Relaxed structures: Fe5Pt2PdNi2

Biaxial strain was applied to Fe5Pt2PdNi2 in the (100) plane. Positive strain is tensile. Indices refer to the conventional cell of the ordered crystal (P4/mmm). The atoms and the rest of the lattice relaxed, so that the only stress is the imposed one.

Fe5Pt2PdNi2 (P4/mmm), -2.4% biaxial strain in the (100) plane, spin-polarized, relaxed in PBEsol (VASP):
{"group": "Pmmm", "cell": {"a": 2.559, "b": 2.668, "c": 17.567}, "sites": [["Fe", "1a", 0, 0, 0], ["Fe", "2q", 0, 0, 0.2121], ["Fe", "2q", 0, 0, 0.3951], ["Ni", "2t", 0.5, 0.5, 0.3041], ["Pd", "1h", 0.5, 0.5, 0.5], ["Pt", "2t", 0.5, 0.5, 0.106]]}

Fe5Pt2PdNi2 (P4/mmm), -1.2% biaxial strain in the (100) plane, spin-polarized, relaxed in PBEsol (VASP):
{"group": "Pmmm", "cell": {"a": 2.59, "b": 2.643, "c": 17.783}, "sites": [["Fe", "1a", 0, 0, 0], ["Fe", "2q", 0, 0, 0.2116], ["Fe", "2q", 0, 0, 0.3951], ["Ni", "2t", 0.5, 0.5, 0.3038], ["Pd", "1h", 0.5, 0.5, 0.5], ["Pt", "2t", 0.5, 0.5, 0.1058]]}

Fe5Pt2PdNi2 (P4/mmm), +1.2% biaxial strain in the (100) plane, spin-polarized, relaxed in PBEsol (VASP):
{"group": "Pmmm", "cell": {"a": 2.603, "b": 2.653, "c": 18.215}, "sites": [["Fe", "1a", 0, 0, 0], ["Fe", "2q", 0, 0, 0.2107], ["Fe", "2q", 0, 0, 0.395], ["Ni", "2t", 0.5, 0.5, 0.3033], ["Pd", "1h", 0.5, 0.5, 0.5], ["Pt", "2t", 0.5, 0.5, 0.1054]]}

Fe5Pt2PdNi2 (P4/mmm), +2.4% biaxial strain in the (100) plane, spin-polarized, relaxed in PBEsol (VASP):
{"group": "Pmmm", "cell": {"a": 2.587, "b": 2.685, "c": 18.431}, "sites": [["Fe", "1a", 0, 0, 0], ["Fe", "2q", 0, 0, 0.2103], ["Fe", "2q", 0, 0, 0.3949], ["Ni", "2t", 0.5, 0.5, 0.3031], ["Pd", "1h", 0.5, 0.5, 0.5], ["Pt", "2t", 0.5, 0.5, 0.1052]]}

Fe5Pt2PdNi2 (P4/mmm), +2.4% biaxial strain in the (100) plane, other dimensions held, spin-polarized, relaxed in PBEsol (VASP):
{"group": "Pmmm", "cell": {"a": 2.622, "b": 2.685, "c": 18.431}, "sites": [["Fe", "1a", 0, 0, 0], ["Fe", "2q", 0, 0, 0.2101], ["Fe", "2q", 0, 0, 0.3949], ["Ni", "2t", 0.5, 0.5, 0.303], ["Pd", "1h", 0.5, 0.5, 0.5], ["Pt", "2t", 0.5, 0.5, 0.1051]]}
